Relaxed structures: Mn3PtNi2Sb3

Biaxial strain was applied to Mn3PtNi2Sb3 in the (0001) plane. Positive strain is tensile. Indices refer to the conventional cell of the ordered crystal (P3m1). On the cubic axes of the simpler crystal in which Ni and Pt aren't told apart, (0001) is of the type {111}. The atoms and the rest of the lattice relaxed, so that the only stress is the imposed one.

Mn3PtNi2Sb3 (P3m1), -1% biaxial strain in the (0001) plane, spin-polarized, relaxed in PBEsol:
{"group": "P3m1", "cell": {"a": 4.141, "c": 10.432}, "sites": [["Mn", "1a", 0, 0, 0.0747], ["Mn", "1b", "1/3", "2/3", 0.7515], ["Mn", "1c", "2/3", "1/3", 0.4323], ["Ni", "1b", "1/3", "2/3", 0.9922], ["Ni", "1c", "2/3", "1/3", 0.6727], ["Pt", "1a", 0, 0, 0.3362], ["Sb", "1a", 0, 0, 0.5942], ["Sb", "1b", "1/3", "2/3", 0.2317], ["Sb", "1c", "2/3", "1/3", 0.9145]]}

Mn3PtNi2Sb3 (P3m1), -2% biaxial strain in the (0001) plane, spin-polarized, relaxed in PBEsol:
{"group": "P3m1", "cell": {"a": 4.099, "c": 10.539}, "sites": [["Mn", "1a", 0, 0, 0.0758], ["Mn", "1b", "1/3", "2/3", 0.7527], ["Mn", "1c", "2/3", "1/3", 0.4343], ["Ni", "1b", "1/3", "2/3", 0.992], ["Ni", "1c", "2/3", "1/3", 0.6733], ["Pt", "1a", 0, 0, 0.3367], ["Sb", "1a", 0, 0, 0.5929], ["Sb", "1b", "1/3", "2/3", 0.2293], ["Sb", "1c", "2/3", "1/3", 0.9131]]}

Mn3PtNi2Sb3 (P3m1), -3% biaxial strain in the (0001) plane, spin-polarized, relaxed in PBEsol:
{"group": "P3m1", "cell": {"a": 4.057, "c": 10.647}, "sites": [["Mn", "1a", 0, 0, 0.0767], ["Mn", "1b", "1/3", "2/3", 0.7538], ["Mn", "1c", "2/3", "1/3", 0.4361], ["Ni", "1b", "1/3", "2/3", 0.9918], ["Ni", "1c", "2/3", "1/3", 0.6738], ["Pt", "1a", 0, 0, 0.3371], ["Sb", "1a", 0, 0, 0.5918], ["Sb", "1b", "1/3", "2/3", 0.227], ["Sb", "1c", "2/3", "1/3", 0.9118]]}

Mn3PtNi2Sb3 (P3m1), -3% biaxial strain in the (0001) plane, other dimensions held, spin-polarized, relaxed in PBEsol:
{"group": "P3m1", "cell": {"a": 4.057, "c": 10.326}, "sites": [["Mn", "1a", 0, 0, 0.0749], ["Mn", "1b", "1/3", "2/3", 0.752], ["Mn", "1c", "2/3", "1/3", 0.4345], ["Ni", "1b", "1/3", "2/3", 0.9914], ["Ni", "1c", "2/3", "1/3", 0.6734], ["Pt", "1a", 0, 0, 0.3367], ["Sb", "1a", 0, 0, 0.594], ["Sb", "1b", "1/3", "2/3", 0.2294], ["Sb", "1c", "2/3", "1/3", 0.9138]]}
